Relaxed structures: LaBr2

Biaxial strain was applied to LaBr2 in the (0001) plane. Positive strain is tensile. The atoms and the rest of the lattice relaxed, so that the only stress is the imposed one.

LaBr2 (R3m), relaxed in r2SCAN+D3(BJ) (our DFT code):
{"group": "R3m", "cell": {"a": 4.109, "c": 20.774}, "sites": [["Br", "3a", 0, 0, 0.5749], ["Br", "3a", 0, 0, 0.7585], ["La", "3a", 0, 0, 0]]}

LaBr2 (R3m), relaxed in rVV10 (our DFT code):
{"group": "R3m", "cell": {"a": 4.137, "c": 20.561}, "sites": [["Br", "3a", 0, 0, 0.5725], ["Br", "3a", 0, 0, 0.7609], ["La", "3a", 0, 0, 0]]}

LaBr2 (R3m), relaxed in optB88-vdW (VASP):
{"group": "R3m", "cell": {"a": 4.105, "c": 20.733}, "sites": [["Br", "3a", 0, 0, 0.5737], ["Br", "3a", 0, 0, 0.7597], ["La", "3a", 0, 0, 0]]}

LaBr2 (R3m), relaxed in vdW-DF3-opt1 (Quantum ESPRESSO):
{"group": "R3m", "cell": {"a": 4.055, "c": 20.536}, "sites": [["Br", "3a", 0, 0, 0.2401], ["Br", "3a", 0, 0, 0.4265], ["La", "3a", 0, 0, 0]]}

LaBr2 (R3m), relaxed in r2SCAN+D4 (VASP):
{"group": "R3m", "cell": {"a": 4.117, "c": 20.945}, "sites": [["Br", "3a", 0, 0, 0.2424], ["Br", "3a", 0, 0, 0.4242], ["La", "3a", 0, 0, 0]]}

LaBr2 (R3m), relaxed in HSE06+D3(BJ) (our DFT code):
{"group": "R3m", "cell": {"a": 4.048, "c": 20.131}, "sites": [["Br", "3a", 0, 0, 0.5725], ["Br", "3a", 0, 0, 0.7609], ["La", "3a", 0, 0, 0]]}

LaBr2 (R3m), relaxed in vdW-DF-cx (SIESTA):
{"group": "R3m", "cell": {"a": 4.065, "c": 20.657}, "sites": [["Br", "3a", 0, 0, 0.5729], ["Br", "3a", 0, 0, 0.7605], ["La", "3a", 0, 0, 0]]}

LaBr2 (R3m), -1.2% biaxial strain in the (0001) plane, relaxed in r2SCAN+D3(BJ) (our DFT code):
{"group": "R3m", "cell": {"a": 4.06, "c": 20.95}, "sites": [["Br", "3a", 0, 0, 0.2411], ["Br", "3a", 0, 0, 0.4255], ["La", "3a", 0, 0, 0]]}

LaBr2 (R3m), -1.2% biaxial strain in the (0001) plane, relaxed in rVV10 (our DFT code):
{"group": "R3m", "cell": {"a": 4.087, "c": 20.767}, "sites": [["Br", "3a", 0, 0, 0.2388], ["Br", "3a", 0, 0, 0.4278], ["La", "3a", 0, 0, 0]]}

LaBr2 (R3m), -1.2% biaxial strain in the (0001) plane, relaxed in optB88-vdW (VASP):
{"group": "R3m", "cell": {"a": 4.056, "c": 20.932}, "sites": [["Br", "3a", 0, 0, 0.5733], ["Br", "3a", 0, 0, 0.76], ["La", "3a", 0, 0, 0]]}

LaBr2 (R3m), -1.2% biaxial strain in the (0001) plane, relaxed in vdW-DF3-opt1 (Quantum ESPRESSO):
{"group": "R3m", "cell": {"a": 4.007, "c": 20.73}, "sites": [["Br", "3a", 0, 0, 0.5731], ["Br", "3a", 0, 0, 0.7603], ["La", "3a", 0, 0, 0]]}

LaBr2 (R3m), -1.2% biaxial strain in the (0001) plane, relaxed in r2SCAN+D4 (VASP):
{"group": "R3m", "cell": {"a": 4.068, "c": 21.121}, "sites": [["Br", "3a", 0, 0, 0.242], ["Br", "3a", 0, 0, 0.4246], ["La", "3a", 0, 0, 0]]}

LaBr2 (R3m), -1.2% biaxial strain in the (0001) plane, relaxed in HSE06+D3(BJ) (our DFT code):
{"group": "R3m", "cell": {"a": 3.999, "c": 20.306}, "sites": [["Br", "3a", 0, 0, 0.2388], ["Br", "3a", 0, 0, 0.4279], ["La", "3a", 0, 0, 0]]}

LaBr2 (R3m), +1.2% biaxial strain in the (0001) plane, relaxed in r2SCAN+D3(BJ) (our DFT code):
{"group": "R3m", "cell": {"a": 4.159, "c": 20.596}, "sites": [["Br", "3a", 0, 0, 0.5752], ["Br", "3a", 0, 0, 0.7582], ["La", "3a", 0, 0, 0]]}

LaBr2 (R3m), +1.2% biaxial strain in the (0001) plane, relaxed in rVV10 (our DFT code):
{"group": "R3m", "cell": {"a": 4.187, "c": 20.354}, "sites": [["Br", "3a", 0, 0, 0.5727], ["Br", "3a", 0, 0, 0.7607], ["La", "3a", 0, 0, 0]]}

LaBr2 (R3m), +1.2% biaxial strain in the (0001) plane, relaxed in optB88-vdW (VASP):
{"group": "R3m", "cell": {"a": 4.154, "c": 20.539}, "sites": [["Br", "3a", 0, 0, 0.574], ["Br", "3a", 0, 0, 0.7594], ["La", "3a", 0, 0, 0]]}

LaBr2 (R3m), +1.2% biaxial strain in the (0001) plane, relaxed in vdW-DF3-opt1 (Quantum ESPRESSO):
{"group": "R3m", "cell": {"a": 4.104, "c": 20.341}, "sites": [["Br", "3a", 0, 0, 0.2404], ["Br", "3a", 0, 0, 0.4262], ["La", "3a", 0, 0, 0]]}

LaBr2 (R3m), +1.2% biaxial strain in the (0001) plane, relaxed in r2SCAN+D4 (VASP):
{"group": "R3m", "cell": {"a": 4.166, "c": 20.763}, "sites": [["Br", "3a", 0, 0, 0.5761], ["Br", "3a", 0, 0, 0.7573], ["La", "3a", 0, 0, 0]]}

LaBr2 (R3m), +1.2% biaxial strain in the (0001) plane, relaxed in HSE06+D3(BJ) (our DFT code):
{"group": "R3m", "cell": {"a": 4.096, "c": 19.955}, "sites": [["Br", "3a", 0, 0, 0.2394], ["Br", "3a", 0, 0, 0.4272], ["La", "3a", 0, 0, 0]]}

LaBr2 (R3m), +2.4% biaxial strain in the (0001) plane, relaxed in r2SCAN+D3(BJ) (our DFT code):
{"group": "R3m", "cell": {"a": 4.208, "c": 20.413}, "sites": [["Br", "3a", 0, 0, 0.5755], ["Br", "3a", 0, 0, 0.758], ["La", "3a", 0, 0, 0]]}

LaBr2 (R3m), +2.4% biaxial strain in the (0001) plane, relaxed in rVV10 (our DFT code):
{"group": "R3m", "cell": {"a": 4.236, "c": 20.156}, "sites": [["Br", "3a", 0, 0, 0.2396], ["Br", "3a", 0, 0, 0.427], ["La", "3a", 0, 0, 0]]}

LaBr2 (R3m), +2.4% biaxial strain in the (0001) plane, relaxed in optB88-vdW (VASP):
{"group": "R3m", "cell": {"a": 4.203, "c": 20.342}, "sites": [["Br", "3a", 0, 0, 0.2408], ["Br", "3a", 0, 0, 0.4258], ["La", "3a", 0, 0, 0]]}

LaBr2 (R3m), +2.4% biaxial strain in the (0001) plane, relaxed in vdW-DF3-opt1 (Quantum ESPRESSO):
{"group": "R3m", "cell": {"a": 4.153, "c": 20.148}, "sites": [["Br", "3a", 0, 0, 0.2407], ["Br", "3a", 0, 0, 0.4259], ["La", "3a", 0, 0, 0]]}

LaBr2 (R3m), +2.4% biaxial strain in the (0001) plane, relaxed in r2SCAN+D4 (VASP):
{"group": "R3m", "cell": {"a": 4.216, "c": 20.581}, "sites": [["Br", "3a", 0, 0, 0.5763], ["Br", "3a", 0, 0, 0.7571], ["La", "3a", 0, 0, 0]]}

LaBr2 (R3m), +2.4% biaxial strain in the (0001) plane, relaxed in HSE06+D3(BJ) (our DFT code):
{"group": "R3m", "cell": {"a": 4.145, "c": 19.777}, "sites": [["Br", "3a", 0, 0, 0.2397], ["Br", "3a", 0, 0, 0.4269], ["La", "3a", 0, 0, 0]]}

LaBr2 (R3m), +2.4% biaxial strain in the (0001) plane, relaxed in vdW-DF-cx (SIESTA):
{"group": "R3m", "cell": {"a": 4.162, "c": 20.28}, "sites": [["Br", "3a", 0, 0, 0.5734], ["Br", "3a", 0, 0, 0.76], ["La", "3a", 0, 0, 0]]}

LaBr2 (R3m), +2.4% biaxial strain in the (0001) plane, other dimensions held, relaxed in r2SCAN+D3(BJ) (our DFT code):
{"group": "R3m", "cell": {"a": 4.208, "c": 20.772}, "sites": [["Br", "3a", 0, 0, 0.5767], ["Br", "3a", 0, 0, 0.7567], ["La", "3a", 0, 0, 0]]}

LaBr2 (R3m), +2.4% biaxial strain in the (0001) plane, other dimensions held, relaxed in rVV10 (our DFT code):
{"group": "R3m", "cell": {"a": 4.236, "c": 20.561}, "sites": [["Br", "3a", 0, 0, 0.241], ["Br", "3a", 0, 0, 0.4256], ["La", "3a", 0, 0, 0]]}

LaBr2 (R3m), +2.4% biaxial strain in the (0001) plane, other dimensions held, relaxed in optB88-vdW (VASP):
{"group": "R3m", "cell": {"a": 4.203, "c": 20.733}, "sites": [["Br", "3a", 0, 0, 0.2422], ["Br", "3a", 0, 0, 0.4244], ["La", "3a", 0, 0, 0]]}

LaBr2 (R3m), +2.4% biaxial strain in the (0001) plane, other dimensions held, relaxed in vdW-DF3-opt1 (Quantum ESPRESSO):
{"group": "R3m", "cell": {"a": 4.153, "c": 20.535}, "sites": [["Br", "3a", 0, 0, 0.2421], ["Br", "3a", 0, 0, 0.4245], ["La", "3a", 0, 0, 0]]}

LaBr2 (R3m), +2.4% biaxial strain in the (0001) plane, other dimensions held, relaxed in r2SCAN+D4 (VASP):
{"group": "R3m", "cell": {"a": 4.216, "c": 20.945}, "sites": [["Br", "3a", 0, 0, 0.5777], ["Br", "3a", 0, 0, 0.7557], ["La", "3a", 0, 0, 0]]}

LaBr2 (R3m), +2.4% biaxial strain in the (0001) plane, other dimensions held, relaxed in HSE06+D3(BJ) (our DFT code):
{"group": "R3m", "cell": {"a": 4.145, "c": 20.131}, "sites": [["Br", "3a", 0, 0, 0.2409], ["Br", "3a", 0, 0, 0.4257], ["La", "3a", 0, 0, 0]]}
